Relaxed structures: Ta3W3Mo

Films of Ta3W3Mo with (11-20) faces were cut to different thicknesses. Each has the bulk's composition, and bare surfaces. The in-plane lattice was held at the bulk's, and all atoms relaxed.

Ta3W3Mo (R3m), relaxed in PBEsol:
{"group": "R3m", "cell": {"a": 4.51, "c": 19.443}, "sites": [["Mo", "3a", 0, 0, 0.2869], ["Ta", "3a", 0, 0, 0.5714], ["Ta", "3a", 0, 0, 0.7145], ["Ta", "3a", 0, 0, 0.8573], ["W", "3a", 0, 0, 0.1416], ["W", "3a", 0, 0, 0.4285], ["W", "3a", 0, 0, 0.9998]]}

The (11-20) surface of Ta3W3Mo (R3m), 4.5 Å film, relaxed in r2SCAN:
14
Lattice="7.0338 0.0063 0 -2.9262 7.2833 0 0 0 15.2551" pbc="T T F"
Ta 1.105 4.625 6.445
Ta 3.726 5.711 6.454
Ta -0.679 6.834 6.463
W 4.799 0.601 6.637
Mo 0.378 1.582 6.687
W 2.98 2.588 6.702
W 5.584 3.577 6.664
W 3.336 4.242 8.618
Mo -1.085 5.224 8.568
W 1.517 6.229 8.553
W 4.121 7.218 8.591
Ta 2.568 0.983 8.81
Ta 5.19 2.069 8.801
Ta 0.784 3.193 8.792

The (11-20) surface of Ta3W3Mo (R3m), 4.5 Å film, relaxed in PBEsol:
14
Lattice="6.9847 0 0 -2.9123 7.2487 0 0 0 15.2551" pbc="T T F"
Ta 1.095 4.601 6.459
Ta 3.695 5.682 6.462
Ta -0.683 6.796 6.475
W 4.768 0.592 6.643
Mo 0.375 1.576 6.694
W 2.955 2.569 6.702
W 5.539 3.555 6.665
W 3.312 4.216 8.612
Mo -1.081 5.2 8.561
W 1.499 6.193 8.554
W 4.083 7.179 8.59
Ta 2.551 0.977 8.796
Ta 5.152 2.058 8.794
Ta 0.773 3.172 8.78

The (11-20) surface of Ta3W3Mo (R3m), 6.8 Å film, relaxed in r2SCAN:
21
Lattice="7.0338 0.0063 0 -2.9262 7.2833 0 0 0 17.5102" pbc="T T F"
Ta 1.107 4.666 6.445
Ta 3.727 5.715 6.473
Ta -0.688 6.802 6.456
W 4.833 0.533 6.581
Mo 0.358 1.565 6.587
W 3.006 2.604 6.601
W 5.552 3.639 6.581
Ta 2.599 1.027 8.755
Ta 5.192 2.081 8.755
Ta 0.753 3.142 8.755
W 3.333 4.185 8.755
Mo -1.099 5.206 8.755
W 1.524 6.239 8.755
W -2.907 7.259 8.755
W 4.833 0.533 10.929
Mo 0.358 1.565 10.924
W 3.006 2.604 10.91
W 5.552 3.639 10.929
Ta 3.727 5.715 11.038
Ta 1.107 4.666 11.065
Ta -0.688 6.802 11.055

The (11-20) surface of Ta3W3Mo (R3m), 6.8 Å film, relaxed in PBEsol:
21
Lattice="6.9847 0 0 -2.9123 7.2487 0 0 0 17.5102" pbc="T T F"
Ta 1.093 4.64 6.464
Ta 3.696 5.684 6.486
Ta -0.687 6.765 6.472
W 4.804 0.528 6.589
Mo 0.357 1.558 6.599
W 2.977 2.585 6.607
W 5.507 3.615 6.59
Ta 2.579 1.018 8.755
Ta 5.154 2.067 8.755
Ta 0.745 3.125 8.755
W 3.309 4.164 8.755
Mo -1.095 5.182 8.755
W 1.506 6.205 8.755
W -2.895 7.222 8.755
W 4.804 0.528 10.921
Mo 0.357 1.558 10.911
W 2.977 2.585 10.903
W 5.507 3.615 10.92
Ta 1.093 4.64 11.046
Ta 3.696 5.684 11.024
Ta -0.687 6.765 11.038

The (11-20) surface of Ta3W3Mo (R3m), 9.0 Å film, relaxed in r2SCAN:
28
Lattice="7.0338 0.0063 0 -2.9262 7.2833 0 0 0 19.7653" pbc="T T F"
Ta 1.115 4.666 6.442
Ta 3.726 5.718 6.462
Ta -0.689 6.798 6.456
W 4.821 0.546 6.584
Mo 0.357 1.56 6.593
W 3.006 2.608 6.609
W 5.562 3.633 6.59
Ta 0.753 3.129 8.747
W 3.342 4.173 8.729
Mo -1.1 5.199 8.712
W 1.527 6.247 8.709
W -2.915 7.274 8.722
Ta 2.596 1.036 8.756
Ta 5.19 2.082 8.778
W 4.805 0.531 11.036
W -1.452 3.632 11.044
Ta 1.133 4.678 11.01
Ta 3.727 5.724 10.987
Ta -0.71 6.77 11.018
Mo 0.363 1.557 11.053
W 2.99 2.605 11.056
W 3.358 4.188 13.181
Mo -1.106 5.202 13.173
W 1.543 6.25 13.156
W 4.099 7.275 13.176
Ta 2.578 1.024 13.324
Ta 5.189 2.077 13.304
Ta 0.774 3.157 13.309

The (11-20) surface of Ta3W3Mo (R3m), 9.0 Å film, relaxed in PBEsol:
28
Lattice="6.9847 0 0 -2.9123 7.2487 0 0 0 19.7653" pbc="T T F"
Ta 1.105 4.639 6.466
Ta 3.695 5.688 6.48
Ta -0.693 6.761 6.479
W 4.79 0.541 6.597
Mo 0.354 1.554 6.61
W 2.978 2.589 6.622
W 5.519 3.608 6.603
W 3.319 4.151 8.736
Mo -1.095 5.176 8.719
W 1.507 6.211 8.716
W -2.904 7.237 8.729
Ta 2.576 1.028 8.761
Ta 5.152 2.068 8.782
Ta 0.746 3.113 8.754
W 4.775 0.527 11.029
Mo 0.361 1.551 11.046
W 2.963 2.587 11.049
W -1.448 3.613 11.036
Ta 1.12 4.652 11.004
Ta 3.696 5.693 10.983
Ta -0.71 6.737 11.011
W 1.522 6.213 13.144
W 3.334 4.165 13.168
Mo -1.102 5.178 13.156
W 4.063 7.232 13.162
Ta 2.561 1.015 13.3
Ta 5.151 2.064 13.285
Ta 0.763 3.137 13.287

The (11-20) surface of Ta3W3Mo (R3m), 11.3 Å film, relaxed in r2SCAN:
35
Lattice="7.0338 0.0063 0 -2.9262 7.2833 0 0 0 22.0203" pbc="T T F"
Ta 1.112 4.665 6.436
Ta -0.687 6.799 6.447
Ta 3.725 5.718 6.463
W 4.826 0.539 6.576
Mo 0.355 1.565 6.581
W 3.009 2.605 6.595
W 5.558 3.64 6.582
Ta 2.6 1.036 8.74
Ta 0.753 3.129 8.734
W 3.336 4.177 8.729
Mo -1.104 5.2 8.716
W 1.53 6.247 8.716
W -2.908 7.271 8.723
Ta 5.19 2.082 8.761
W 4.82 0.512 11.01
Mo 0.358 1.55 11.01
W 2.994 2.615 11.01
W -1.465 3.651 11.01
Ta 1.126 4.683 11.01
Ta 3.724 5.725 11.01
Ta -0.706 6.765 11.01
Ta 2.6 1.036 13.28
Ta 5.19 2.082 13.259
Ta 0.753 3.129 13.286
W 3.336 4.177 13.292
Mo -1.104 5.2 13.304
W 1.53 6.247 13.304
W -2.908 7.271 13.297
W 4.826 0.539 15.444
Mo 0.355 1.565 15.439
W 3.009 2.605 15.425
W 5.558 3.64 15.439
Ta 1.112 4.665 15.584
Ta 3.725 5.718 15.558
Ta -0.687 6.799 15.573

The (11-20) surface of Ta3W3Mo (R3m), 11.3 Å film, relaxed in PBEsol:
35
Lattice="6.9847 0 0 -2.9123 7.2487 0 0 0 22.0203" pbc="T T F"
Ta 1.1 4.639 6.465
Ta 3.695 5.688 6.488
Ta -0.689 6.763 6.475
W 4.797 0.533 6.596
Mo 0.354 1.558 6.605
W 2.979 2.587 6.613
W 5.513 3.615 6.602
Ta 0.745 3.113 8.747
W 3.312 4.154 8.74
Mo -1.099 5.176 8.727
W 1.511 6.212 8.727
W -2.896 7.235 8.735
Ta 2.58 1.028 8.751
Ta 5.152 2.068 8.771
W 4.79 0.507 11.01
Mo 0.356 1.543 11.01
W 2.968 2.597 11.01
W 5.524 3.633 11.01
Ta 1.113 4.658 11.01
Ta 3.694 5.693 11.01
Ta -0.707 6.731 11.01
Ta 5.152 2.068 13.249
Ta 2.58 1.028 13.269
Ta 0.745 3.113 13.274
W 3.312 4.154 13.28
Mo -1.099 5.176 13.294
W 1.511 6.212 13.294
W -2.896 7.235 13.285
W 4.797 0.533 15.424
Mo 0.354 1.558 15.416
W 2.979 2.587 15.407
W 5.513 3.615 15.418
Ta 3.695 5.688 15.533
Ta -0.689 6.763 15.546
Ta 1.1 4.639 15.556
